Relaxed structures: PbSiC2

The amount of Ga in PbSiC2 was varied, by putting it in place of one Si atom (site 1 of 3) in cells of 36 and 24 atoms. In each cell the atoms and the lattice relaxed.

PbSiC2 (P3m1), relaxed in PBEsol (GPAW):
{"group": "P3m1", "cell": {"a": 3.392, "c": 16.885}, "sites": [["C", "1a", 0, 0, 0.0135], ["C", "1a", 0, 0, 0.4905], ["C", "1b", "1/3", "2/3", 0.2001], ["C", "1b", "1/3", "2/3", 0.6344], ["C", "1c", "2/3", "1/3", 0.3438], ["C", "1c", "2/3", "1/3", 0.8265], ["Pb", "1a", 0, 0, 0.1448], ["Pb", "1b", "1/3", "2/3", 0.771], ["Pb", "1c", "2/3", "1/3", 0.9581], ["Si", "1a", 0, 0, 0.6025], ["Si", "1b", "1/3", "2/3", 0.3091], ["Si", "1c", "2/3", "1/3", 0.4556]]}

Ga substituting for Si (site 1 of 3) in PbSiC2 (P3m1), 11.1% Ga, relaxed in PBEsol (GPAW):
{"group": "P31m", "cell": {"a": 5.889, "c": 16.954}, "sites": [["C", "1a", 0, 0, 0.3649], ["C", "1a", 0, 0, 0.806], ["C", "2b", "1/3", "2/3", 0.3657], ["C", "2b", "1/3", "2/3", 0.7989], ["C", "3c", 0, 0.3313, 0.5087], ["C", "3c", 0, 0.3351, 0.9872], ["C", "3c", 0, 0.6429, 0.6546], ["C", "3c", 0, 0.6668, 0.1741], ["Ga", "1a", 0, 0, 0.6868], ["Pb", "1a", 0, 0, 0.2302], ["Pb", "2b", "1/3", "2/3", 0.2303], ["Pb", "3c", 0, 0.3352, 0.8553], ["Pb", "3c", 0, 0.6675, 0.0432], ["Si", "2b", "1/3", "2/3", 0.6874], ["Si", "3c", 0, 0.3321, 0.3981], ["Si", "3c", 0, 0.663, 0.5446]]}

Ga substituting for Si (site 1 of 3) in PbSiC2 (P3m1), 16.7% Ga, relaxed in PBEsol (GPAW):
24
Lattice="3.4055 0 0 -1.7027 2.9492 0 0 0 34.1157" pbc="T T T"
C 0 0 0.114
Pb 0 0 2.375
C 0 1.966 3.294
Ga 0 1.966 5.349
C 1.703 0.983 6.024
Si 1.703 0.983 7.869
C 0 0 8.497
Si 0 0 10.369
C 0 1.966 10.929
Pb 0 1.966 13.216
C 1.703 0.983 14.173
Pb 1.703 0.983 16.385
C 0 0 17.328
Pb 0 0 19.546
C 0 1.966 20.475
Si 0 1.966 22.318
C 1.703 0.983 22.901
Si 1.703 0.983 24.79
C 0 0 25.377
Si 0 0 27.268
C 0 1.966 27.804
Pb 0 1.966 30.115
C 1.703 0.983 31.054
Pb 1.703 0.983 33.29
